Crystal record: TaTiMo2Al12 (I4/mmm)

This crystal was built from TiMoAl6 (P4/mmm) by replacing 50% of the Ti by Ta in an ordered pattern.

Method
PBEsol: plane-wave DFT (Quantum ESPRESSO), gave the structure
PET-OMat-S: machine-learned potential, relaxed for itself
r2SCAN: meta-GGA DFT (VASP), at the PBEsol geometry

Computing times, on virtual CPUs of a shared Intel Xeon server
Method | k-points | One run
PBEsol (Quantum ESPRESSO) | 6×6×6 | 2.7 min on 8 CPUs
r2SCAN (VASP) | 6×6×6 | not given
PET-OMat-S | n/a | under 1 s on 1 CPU
One run is the wall time to compute the 16-atom cell from scratch, at fixed geometry with those k-points, plus any analysis of its bands, orbitals and charges, which differs between methods.

The density of states is a broadened average over interpolated bands, and can be 20% or more from the value at the Fermi level itself.

Structure
data_TaTiMo2Al12
_symmetry_space_group_name_H-M 'I4/mmm'
_symmetry_Int_Tables_number 139
_cell_length_a 5.365
_cell_length_b 5.365
_cell_length_c 16.797
_cell_angle_alpha 90
_cell_angle_beta 90
_cell_angle_gamma 90
loop_
_atom_site_label
_atom_site_fract_x
_atom_site_fract_y
_atom_site_fract_z
Al1 0 0 0.2509
Al2 0 0.5 0
Al3 0.249 0.249 0.1252
Ta1 0 0 0.5
Ti1 0 0 0
Mo1 0 0.5 0.25

Properties
Property | PBEsol | PET-OMat-S | r2SCAN
Formation energy (eV/atom) | −0.335 | −0.329 | n/a
Volume per atom (Å³) | 15.11 | 15.51 | n/a
Density of states within 0.4 eV of E_F (states/eV per atom) | 0.40 | n/a | 0.35

It has no band gap in PBEsol. The force field EAM disagrees on the volume per atom, giving 16.72 Å³.

Stability
At 0 K, PET-OMat-S finds it unstable, with imaginary vibration at the zone centre (down to 96i cm⁻¹). Its PBEsol energy of mixing from TiMoAl6 and TaMoAl6 in the P4/mmm structure is −7 meV/atom.